RbSnAs (R3m)

RbSnAs was derived from KSnAs (R3m) by replacing K by Rb.

VASP relaxed the cell in r2SCAN, with PBE PAW potentials (As, Rb_sv, Sn_d), a 450 eV cutoff, Gaussian smearing of 0.02 eV. That geometry also served for the hybrid HSE06 (VASP).

Computing times, on virtual CPUs of a shared Intel Xeon server
Method | k-points | One run
r2SCAN (VASP) | 8×8×8 | not given
rMS-RPBEl (VASP) | 8×8×8 | not given
MS2 (GPAW) | 8×8×8 | 2.9 min on 4 CPUs
PBEsol0 (VASP) | 5×5×5 | not given
HSE06 (VASP) | 5×5×5 | not given
RPA@r2SCAN (VASP) | n/a | not given
One run is the wall time to compute the 3-atom cell from scratch, at fixed geometry with those k-points, plus any analysis of its bands, orbitals and charges, which differs between methods. The RPA's time for a cell covers about twenty starts of its program, on the primitive cell and several k-meshes, which count as one run.

A mobility here is the drift mobility that phonons alone allow, with no impurities, defects or alloy disorder; a Hall mobility can be 0.6 to 2 times that. It is from the Boltzmann equation at the r2SCAN geometry, with bands fitted to a separate HSE06 run and spin–orbit coupling added. The phonons and couplings are PBEsol's, as the program for them takes no meta-GGA. The phonons are adjusted to match the speeds of sound and zone-centre vibrations of r2SCAN (VASP), and PBEsol's permittivity is lowered by a rule tuned to measured ones. In tests with r2SCAN the mobility was 0.7 to 1.2 times the highest measured one for the purest crystals (Si, Ge, GaAs and InP). Across 33 crystals this ratio was typically 1.3, as it was with PBEsol, and between 0.8 and 5 in four cases out of five. A change of under about 10% can be numerical.

{"space_group": "R3m (No. 160, hexagonal axes)", "abc_angstrom": [4.147, 4.147, 20.503], "angles": [90, 90, 120], "sites": [["Rb", "3a", 0, 0, 0.9996], ["As", "3a", 0, 0, 0.7914], ["Sn", "3a", 0, 0, 0.1893]]}

At 0 K, r2SCAN finds no imaginary vibration at the zone centre. The RPA's numerical error is about 5 meV per atom in a crystal with a clear gap and 15 in one without, or at times three times that, so it doesn't resolve smaller differences. In RPA@r2SCAN (VASP), at the r2SCAN geometry, this crystal's formation energy from the elements is −0.446 eV/atom.

Property | r2SCAN | HSE06
Band gap (eV) | 0.68 | 0.86
Formation energy (eV/atom) | −0.468 | n/a
Volume per atom (Å³) | 33.93 | n/a
Electron mobility at 300 K (mean over directions), in cm²/(V s) | 1626 | n/a

In r2SCAN the gap is nearly direct; the valence edge is mainly As p and Sn p; the conduction edge is mainly Sn p, As s and Sn s. The hybrid PBEsol0 in the program VASP disagrees on the band gap, giving 1.36 eV. All-electron PBEsol in the program FLEUR disagrees on the band gap, giving 0.30 eV.